Crystal record: MgZnC (R-3m)

MgZnC was derived from Mg2C (Fm-3m) by making a 2 + 2 superlattice of Mg and Zn (111) planes.

How was it computed?
VASP relaxed the cell in PBEsol, with PBE PAW potentials (C, Mg, Zn), a 520 eV cutoff, Gaussian smearing of 0.02 eV. That geometry also served for G0W0@HSE06 (VASP). A copy was also relaxed with the machine-learned potential SevenNet-l3i5.

Computing times, on virtual CPUs of a shared Intel Xeon server
Method | k-points | One run
PBEsol (VASP) | 7×7×7 | not given
mTASK (VASP) | 7×7×7 | not given
HSE06 (Quantum ESPRESSO) | 4×4×4 | 22 min on 16 CPUs
G0W0@HSE06 (VASP) | 4×4×4 | not given
evGW0@PBEsol (VASP) | 4×4×4 | not given
SevenNet-l3i5 | n/a | under 1 s on 1 CPU
One run is the wall time to compute the 6-atom cell from scratch, at fixed geometry with those k-points, plus any analysis of its bands, orbitals and charges, which differs between methods.

A machine-learned potential finds that this structure, once disturbed, distorts and gains at least 65 meV per atom. The G0W0@HSE06 gap is rough, as its basis and k-mesh aren't fully converged. The formation energy's elemental references include diamond-cubic C.

Where are the atoms?
Trigonal, R-3m (No. 166, hexagonal axes), with a = 3.714 Å, c = 18.381 Å
C 3a (0, 0, 0), 3b (0, 0, 1/2)
Zn 6c (0, 0, 0.1274)
Mg 6c (0, 0, 0.3772)

What is known of its stability?
At 0 K, PBEsol finds no imaginary vibration at the zone centre. In PBEsol it is unstable against its elements.

What does the calculation predict?
Property | PBEsol | G0W0@HSE06 | SevenNet-l3i5
Band gap (eV) | 0.15 | 1.09 | n/a
Formation energy (eV/atom) | 0.440 | n/a | 0.289
Volume per atom (Å³) | 12.20 | n/a | 12.13
Bulk modulus (GPa) | 117 | n/a | 122

The PBEsol gap is so narrow that the bands may be crossed or inverted. The self-consistent evGW0@PBEsol in the program VASP gives a band gap of 0.80 eV. Hartree-Fock in the program VASP has no result, as it failed a test of convergence.